Relaxed structures: RuCo4Al5

In RuCo4Al5, a fraction x of the Al atoms was replaced by Si. Every composition used one cell of 10 atoms with 5 of these sites, and the atoms and the lattice relaxed.

RuCo4Al5 (Cmmm), relaxed in PBEsol (VASP):
{"group": "Cmmm", "cell": {"a": 4.029, "b": 20.123, "c": 2.885}, "sites": [["Al", "2b", 0, 0.5, 0], ["Al", "4i", 0, 0.1025, 0], ["Al", "4i", 0, 0.2996, 0], ["Co", "4j", 0, 0.2014, 0.5], ["Co", "4j", 0, 0.3966, 0.5], ["Ru", "2d", 0, 0, 0.5]]}
